Relaxed structures: Ba2CoB2O6

Biaxial strain was applied to Ba2CoB2O6 in the (0001) plane. Positive strain is tensile. The atoms and the rest of the lattice relaxed, so that the only stress is the imposed one.

Ba2CoB2O6 (R-3m), +1.2% biaxial strain in the (0001) plane, spin-polarized, relaxed in r2SCAN (VASP):
{"group": "R-3m", "cell": {"a": 5.43, "c": 16.241}, "sites": [["B", "6c", 0, 0, 0.4109], ["Ba", "6c", 0, 0, 0.2246], ["Co", "3a", 0, 0, 0], ["O", "18h", 0.0374, 0.5187, 0.2564]]}

Ba2CoB2O6 (R-3m), +1.2% biaxial strain in the (0001) plane, spin-polarized, relaxed in PBEsol (VASP):
{"group": "R-3m", "cell": {"a": 5.397, "c": 15.978}, "sites": [["B", "6c", 0, 0, 0.4114], ["Ba", "6c", 0, 0, 0.2246], ["Co", "3a", 0, 0, 0], ["O", "18h", 0.0349, 0.5174, 0.2559]]}

Ba2CoB2O6 (R-3m), +2.4% biaxial strain in the (0001) plane, spin-polarized, relaxed in r2SCAN (VASP):
{"group": "R-3m", "cell": {"a": 5.494, "c": 16.095}, "sites": [["B", "6c", 0, 0, 0.4112], ["Ba", "6c", 0, 0, 0.2253], ["Co", "3a", 0, 0, 0], ["O", "18h", 0.0401, 0.52, 0.2565]]}

Ba2CoB2O6 (R-3m), +2.4% biaxial strain in the (0001) plane, spin-polarized, relaxed in PBEsol (VASP):
{"group": "R-3m", "cell": {"a": 5.461, "c": 15.822}, "sites": [["B", "6c", 0, 0, 0.4117], ["Ba", "6c", 0, 0, 0.2252], ["Co", "3a", 0, 0, 0], ["O", "18h", 0.0375, 0.5188, 0.2561]]}

Ba2CoB2O6 (R-3m), +3.6% biaxial strain in the (0001) plane, spin-polarized, relaxed in r2SCAN (VASP):
{"group": "R-3m", "cell": {"a": 5.559, "c": 15.966}, "sites": [["B", "6c", 0, 0, 0.4115], ["Ba", "6c", 0, 0, 0.2259], ["Co", "3a", 0, 0, 0], ["O", "18h", 0.0427, 0.5214, 0.2567]]}

Ba2CoB2O6 (R-3m), +3.6% biaxial strain in the (0001) plane, spin-polarized, relaxed in PBEsol (VASP):
{"group": "R-3m", "cell": {"a": 5.525, "c": 15.686}, "sites": [["B", "6c", 0, 0, 0.4118], ["Ba", "6c", 0, 0, 0.2256], ["Co", "3a", 0, 0, 0], ["O", "18h", 0.0402, 0.5201, 0.2563]]}

Ba2CoB2O6 (R-3m), +3.6% biaxial strain in the (0001) plane, other dimensions held, spin-polarized, relaxed in r2SCAN (VASP):
{"group": "R-3m", "cell": {"a": 5.559, "c": 16.416}, "sites": [["B", "6c", 0, 0, 0.4106], ["Ba", "6c", 0, 0, 0.2267], ["Co", "3a", 0, 0, 0], ["O", "18h", 0.0424, 0.5212, 0.2572]]}

Ba2CoB2O6 (R-3m), +3.6% biaxial strain in the (0001) plane, other dimensions held, spin-polarized, relaxed in PBEsol (VASP):
{"group": "R-3m", "cell": {"a": 5.525, "c": 16.161}, "sites": [["B", "6c", 0, 0, 0.411], ["Ba", "6c", 0, 0, 0.2263], ["Co", "3a", 0, 0, 0], ["O", "18h", 0.0398, 0.5199, 0.2567]]}
